Relaxed structures: AgGeN

In AgGeN, every Ag atom was replaced by Na or Au. Each began in the structure of AgGeN, and the atoms and the lattice relaxed within its symmetry.

NaGeN (P63mc), relaxed in PBE (GPAW):
{"group": "P6_3mc", "cell": {"a": 3.104, "c": 10.515}, "sites": [["Ge", "2a", 0, 0, 0.0008], ["N", "2b", "1/3", "2/3", 0.5903], ["Na", "2b", "1/3", "2/3", 0.2535]]}

NaGeN (P63mc), held on the lattice of AgGeN, relaxed in PBE (GPAW):
{"group": "P6_3mc", "cell": {"a": 3.031, "c": 11.043}, "sites": [["Ge", "2a", 0, 0, 0.0028], ["N", "2b", "1/3", "2/3", 0.5902], ["Na", "2b", "1/3", "2/3", 0.2516]]}
